Relaxed structures: Sn2SiS2Se4

Hydrostatic pressure was applied to Sn2SiS2Se4. The atoms and the lattice relaxed at each pressure.

Sn2SiS2Se4 (P3m1), relaxed in HSE06+D3 (VASP):
{"group": "P3m1", "cell": {"a": 3.633, "c": 18.736}, "sites": [["S", "1b", "1/3", "2/3", 0.4039], ["S", "1b", "1/3", "2/3", 0.7425], ["Se", "1b", "1/3", "2/3", 0.0885], ["Se", "1c", "2/3", "1/3", 0.2667], ["Se", "1c", "2/3", "1/3", 0.5781], ["Se", "1c", "2/3", "1/3", 0.9153], ["Si", "1a", 0, 0, 0.3389], ["Sn", "1a", 0, 0, 0.0017], ["Sn", "1a", 0, 0, 0.6643]]}

Sn2SiS2Se4 (P3m1), relaxed in optB88-vdW (VASP):
{"group": "P3m1", "cell": {"a": 3.703, "c": 18.237}, "sites": [["S", "1b", "1/3", "2/3", 0.4086], ["S", "1b", "1/3", "2/3", 0.7457], ["Se", "1b", "1/3", "2/3", 0.0932], ["Se", "1c", "2/3", "1/3", 0.2634], ["Se", "1c", "2/3", "1/3", 0.5729], ["Se", "1c", "2/3", "1/3", 0.9111], ["Si", "1a", 0, 0, 0.3397], ["Sn", "1a", 0, 0, 0.0019], ["Sn", "1a", 0, 0, 0.6634]]}

Sn2SiS2Se4 (P3m1), relaxed in LDA (CP2K):
{"group": "P3m1", "cell": {"a": 3.627, "c": 17.569}, "sites": [["S", "1b", "1/3", "2/3", 0.4115], ["S", "1b", "1/3", "2/3", 0.7471], ["Se", "1b", "1/3", "2/3", 0.0932], ["Se", "1c", "2/3", "1/3", 0.2632], ["Se", "1c", "2/3", "1/3", 0.5714], ["Se", "1c", "2/3", "1/3", 0.9087], ["Si", "1a", 0, 0, 0.3412], ["Sn", "1a", 0, 0, 0.0008], ["Sn", "1a", 0, 0, 0.663]]}

Sn2SiS2Se4 (P3m1), at 1 GPa, relaxed in HSE06+D3 (VASP):
{"group": "P3m1", "cell": {"a": 3.619, "c": 18.088}, "sites": [["S", "1b", "1/3", "2/3", 0.4063], ["S", "1b", "1/3", "2/3", 0.7451], ["Se", "1b", "1/3", "2/3", 0.0919], ["Se", "1c", "2/3", "1/3", 0.2643], ["Se", "1c", "2/3", "1/3", 0.5747], ["Se", "1c", "2/3", "1/3", 0.9125], ["Si", "1a", 0, 0, 0.3391], ["Sn", "1a", 0, 0, 0.0021], ["Sn", "1a", 0, 0, 0.664]]}

Sn2SiS2Se4 (P3m1), at 1 GPa, relaxed in rVV10 (our DFT code):
{"group": "P3m1", "cell": {"a": 3.722, "c": 17.679}, "sites": [["S", "1b", "1/3", "2/3", 0.4109], ["S", "1b", "1/3", "2/3", 0.7484], ["Se", "1b", "1/3", "2/3", 0.0966], ["Se", "1c", "2/3", "1/3", 0.2614], ["Se", "1c", "2/3", "1/3", 0.5695], ["Se", "1c", "2/3", "1/3", 0.908], ["Si", "1a", 0, 0, 0.34], ["Sn", "1a", 0, 0, 0.002], ["Sn", "1a", 0, 0, 0.6632]]}

Sn2SiS2Se4 (P3m1), at 1 GPa, relaxed in r2SCAN+D3(BJ) (our DFT code):
{"group": "P3m1", "cell": {"a": 3.636, "c": 17.911}, "sites": [["S", "1b", "1/3", "2/3", 0.4084], ["S", "1b", "1/3", "2/3", 0.7461], ["Se", "1b", "1/3", "2/3", 0.0929], ["Se", "1c", "2/3", "1/3", 0.2634], ["Se", "1c", "2/3", "1/3", 0.5731], ["Se", "1c", "2/3", "1/3", 0.911], ["Si", "1a", 0, 0, 0.3396], ["Sn", "1a", 0, 0, 0.0018], ["Sn", "1a", 0, 0, 0.6637]]}

Sn2SiS2Se4 (P3m1), at 1 GPa, relaxed in optB88-vdW (VASP):
{"group": "P3m1", "cell": {"a": 3.688, "c": 17.8}, "sites": [["S", "1b", "1/3", "2/3", 0.4103], ["S", "1b", "1/3", "2/3", 0.7476], ["Se", "1b", "1/3", "2/3", 0.0955], ["Se", "1c", "2/3", "1/3", 0.2618], ["Se", "1c", "2/3", "1/3", 0.5706], ["Se", "1c", "2/3", "1/3", 0.909], ["Si", "1a", 0, 0, 0.3399], ["Sn", "1a", 0, 0, 0.002], ["Sn", "1a", 0, 0, 0.6632]]}

Sn2SiS2Se4 (P3m1), at 2 GPa, relaxed in HSE06+D3 (VASP):
{"group": "P3m1", "cell": {"a": 3.606, "c": 17.701}, "sites": [["S", "1b", "1/3", "2/3", 0.4079], ["S", "1b", "1/3", "2/3", 0.7467], ["Se", "1b", "1/3", "2/3", 0.0941], ["Se", "1c", "2/3", "1/3", 0.2629], ["Se", "1c", "2/3", "1/3", 0.5725], ["Se", "1c", "2/3", "1/3", 0.9107], ["Si", "1a", 0, 0, 0.3393], ["Sn", "1a", 0, 0, 0.0022], ["Sn", "1a", 0, 0, 0.6638]]}

Sn2SiS2Se4 (P3m1), at 2 GPa, relaxed in rVV10 (our DFT code):
{"group": "P3m1", "cell": {"a": 3.708, "c": 17.403}, "sites": [["S", "1b", "1/3", "2/3", 0.412], ["S", "1b", "1/3", "2/3", 0.7496], ["Se", "1b", "1/3", "2/3", 0.0982], ["Se", "1c", "2/3", "1/3", 0.2604], ["Se", "1c", "2/3", "1/3", 0.568], ["Se", "1c", "2/3", "1/3", 0.9066], ["Si", "1a", 0, 0, 0.3401], ["Sn", "1a", 0, 0, 0.0021], ["Sn", "1a", 0, 0, 0.6631]]}

Sn2SiS2Se4 (P3m1), at 2 GPa, relaxed in r2SCAN+D3(BJ) (our DFT code):
{"group": "P3m1", "cell": {"a": 3.623, "c": 17.596}, "sites": [["S", "1b", "1/3", "2/3", 0.4097], ["S", "1b", "1/3", "2/3", 0.7474], ["Se", "1b", "1/3", "2/3", 0.0947], ["Se", "1c", "2/3", "1/3", 0.2623], ["Se", "1c", "2/3", "1/3", 0.5714], ["Se", "1c", "2/3", "1/3", 0.9095], ["Si", "1a", 0, 0, 0.3397], ["Sn", "1a", 0, 0, 0.0019], ["Sn", "1a", 0, 0, 0.6635]]}

Sn2SiS2Se4 (P3m1), at 2 GPa, relaxed in optB88-vdW (VASP):
{"group": "P3m1", "cell": {"a": 3.675, "c": 17.489}, "sites": [["S", "1b", "1/3", "2/3", 0.4116], ["S", "1b", "1/3", "2/3", 0.7489], ["Se", "1b", "1/3", "2/3", 0.0972], ["Se", "1c", "2/3", "1/3", 0.2607], ["Se", "1c", "2/3", "1/3", 0.5688], ["Se", "1c", "2/3", "1/3", 0.9075], ["Si", "1a", 0, 0, 0.3401], ["Sn", "1a", 0, 0, 0.0021], ["Sn", "1a", 0, 0, 0.6631]]}

Sn2SiS2Se4 (P3m1), at 3 GPa, relaxed in HSE06+D3 (VASP):
{"group": "P3m1", "cell": {"a": 3.593, "c": 17.412}, "sites": [["S", "1b", "1/3", "2/3", 0.4092], ["S", "1b", "1/3", "2/3", 0.7479], ["Se", "1b", "1/3", "2/3", 0.0957], ["Se", "1c", "2/3", "1/3", 0.2619], ["Se", "1c", "2/3", "1/3", 0.5708], ["Se", "1c", "2/3", "1/3", 0.9092], ["Si", "1a", 0, 0, 0.3395], ["Sn", "1a", 0, 0, 0.0023], ["Sn", "1a", 0, 0, 0.6636]]}

Sn2SiS2Se4 (P3m1), at 3 GPa, relaxed in rVV10 (our DFT code):
{"group": "P3m1", "cell": {"a": 3.695, "c": 17.183}, "sites": [["S", "1b", "1/3", "2/3", 0.4128], ["S", "1b", "1/3", "2/3", 0.7505], ["Se", "1b", "1/3", "2/3", 0.0994], ["Se", "1c", "2/3", "1/3", 0.2597], ["Se", "1c", "2/3", "1/3", 0.5667], ["Se", "1c", "2/3", "1/3", 0.9055], ["Si", "1a", 0, 0, 0.3402], ["Sn", "1a", 0, 0, 0.0022], ["Sn", "1a", 0, 0, 0.6629]]}

Sn2SiS2Se4 (P3m1), at 3 GPa, relaxed in r2SCAN+D3(BJ) (our DFT code):
{"group": "P3m1", "cell": {"a": 3.611, "c": 17.351}, "sites": [["S", "1b", "1/3", "2/3", 0.4106], ["S", "1b", "1/3", "2/3", 0.7484], ["Se", "1b", "1/3", "2/3", 0.096], ["Se", "1c", "2/3", "1/3", 0.2614], ["Se", "1c", "2/3", "1/3", 0.57], ["Se", "1c", "2/3", "1/3", 0.9084], ["Si", "1a", 0, 0, 0.3398], ["Sn", "1a", 0, 0, 0.002], ["Sn", "1a", 0, 0, 0.6634]]}

Sn2SiS2Se4 (P3m1), at 3 GPa, relaxed in optB88-vdW (VASP):
{"group": "P3m1", "cell": {"a": 3.662, "c": 17.248}, "sites": [["S", "1b", "1/3", "2/3", 0.4125], ["S", "1b", "1/3", "2/3", 0.75], ["Se", "1b", "1/3", "2/3", 0.0986], ["Se", "1c", "2/3", "1/3", 0.2598], ["Se", "1c", "2/3", "1/3", 0.5675], ["Se", "1c", "2/3", "1/3", 0.9063], ["Si", "1a", 0, 0, 0.3402], ["Sn", "1a", 0, 0, 0.0022], ["Sn", "1a", 0, 0, 0.663]]}

Sn2SiS2Se4 (P3m1), at 3 GPa, relaxed in LDA (CP2K):
{"group": "P3m1", "cell": {"a": 3.596, "c": 16.672}, "sites": [["S", "1b", "1/3", "2/3", 0.4148], ["S", "1b", "1/3", "2/3", 0.7512], ["Se", "1b", "1/3", "2/3", 0.0987], ["Se", "1c", "2/3", "1/3", 0.2593], ["Se", "1c", "2/3", "1/3", 0.5663], ["Se", "1c", "2/3", "1/3", 0.9046], ["Si", "1a", 0, 0, 0.3411], ["Sn", "1a", 0, 0, 0.0014], ["Sn", "1a", 0, 0, 0.6627]]}
